Relaxed structures: GaAlN2

In GaAlN2, every Ga atom was replaced by B or In. Each began in the structure of GaAlN2, and the atoms and the lattice relaxed within its symmetry.

InAlN2 (P3m1), held on the lattice of GaAlN2, relaxed in PBEsol (VASP):
{"group": "P3m1", "cell": {"a": 3.147, "c": 10.183}, "sites": [["Al", "1a", 0, 0, 0.2643], ["Al", "1c", "2/3", "1/3", 0.4842], ["In", "1a", 0, 0, 0.7385], ["In", "1c", "2/3", "1/3", 0.0179], ["N", "1a", 0, 0, 0.4399], ["N", "1a", 0, 0, 0.9365], ["N", "1c", "2/3", "1/3", 0.2199], ["N", "1c", "2/3", "1/3", 0.6587]]}
